Computed properties of CoAgO4 (Amm2)

This crystal was derived from FeCuO4 (Amm2; itself made from CuO2 by substitution) by replacing Fe by Co, then replacing Cu by Ag.

rev-vdW-DF2: plane-wave DFT (VASP), gave the structure
TPSS: meta-GGA DFT (VASP), at the rev-vdW-DF2 geometry

Computing times, on virtual CPUs of a shared server
Method | k-points | One run
rev-vdW-DF2 (VASP) | 10×14×14 | 2.8 min on 8 CPUs
TPSS (VASP) | 10×14×14 | 14 min on 8 CPUs
One run is the wall time to compute the 6-atom cell from scratch, at fixed geometry with those k-points, plus any analysis of its bands, orbitals and charges, which differs between methods.

A machine-learned potential finds that this structure, once disturbed, distorts and gains at least 214 meV per atom. The density of states is a broadened average over interpolated bands, and can be 20% or more from the value at the Fermi level itself. The properties listed below are for a state with no moment on Co.

The crystal is orthorhombic (Amm2). Its primitive cell in POSCAR format:
CoAgO4
1.0
4.0859 0 0
0 1.4338 5.2877
0 -1.4338 5.2877
O Co Ag
4 1 1
Direct
0 0.5173 0.5173
0.5 0.4536 0.4536
0 0.8017 0.8017
0.5 0.23 0.23
0.5 0.8444 0.8444
0 0.153 0.153

Property | Method and value
Formation energy (eV/atom) | rev-vdW-DF2 gives −0.287
Volume per atom (Å³) | rev-vdW-DF2 gives 10.33
Density of states at E_F (states/eV per atom) | rev-vdW-DF2 gives 0.69, TPSS gives 0.62

It has no band gap in rev-vdW-DF2, and the states at the Fermi level are mainly O p and Co d. Local-orbital LDA in the program SIESTA disagrees on the formation energy, giving −0.495 eV/atom.